Tetragonal Rh5CuGa4 from first principles

Rh5CuGa4 was built from Co5CuGa4 (P4/mmm) by replacing Co by Rh.

Method
GPAW relaxed the cell in PBEsol, with GPAW's PBE PAW data sets, plane waves to 650 eV, Gaussian smearing of 0.1 eV. A copy was also relaxed with the machine-learned potential PET-OMat-S.

Computing times, on virtual CPUs of a shared Intel Xeon server
Method | k-points | One run
PBEsol (GPAW) | 11×11×2 | 65 s on 8 CPUs
r2SCAN (GPAW) | 11×11×2 | 3.2 min on 8 CPUs
MS-B86bl (VASP) | 11×11×2 | not given
PET-OMat-S | n/a | under 1 s on 1 CPU
One run is the wall time to compute the 10-atom cell from scratch, at fixed geometry with those k-points, plus any analysis of its bands, orbitals and charges, which differs between methods.

The density of states is a broadened average over interpolated bands, and can be 20% or more from the value at the Fermi level itself.

Structure
The crystal is tetragonal (P4/mmm). Its primitive cell in JSON:
{"lattice_angstrom": [[2.9972, 0.0, 0.0], [0.0, 2.9972, 0.0], [0.0, 0.0, 14.8683]], "species": ["Rh", "Rh", "Rh", "Rh", "Rh", "Cu", "Ga", "Ga", "Ga", "Ga"], "fractional": [[0.0, 0.0, 0.0], [0.0, 0.0, 0.1999], [0.0, 0.0, 0.8001], [0.0, 0.0, 0.399], [0.0, 0.0, 0.601], [0.5, 0.5, 0.5], [0.5, 0.5, 0.1022], [0.5, 0.5, 0.8978], [0.5, 0.5, 0.3076], [0.5, 0.5, 0.6924]]}

Properties
Method | Formation energy (eV/atom) | Volume per atom (Å³) | Bulk modulus (GPa) | Density of states at E_F (states/eV per atom)
PBEsol | −0.597 | 13.36 | n/a | 0.35
PET-OMat-S | −0.549 | 13.81 | 179 | n/a

It has no band gap in PBEsol, and the states at the Fermi level are mainly Rh d.

Stability
At 0 K, PET-OMat-S finds no imaginary vibration in a supercell of 40 atoms.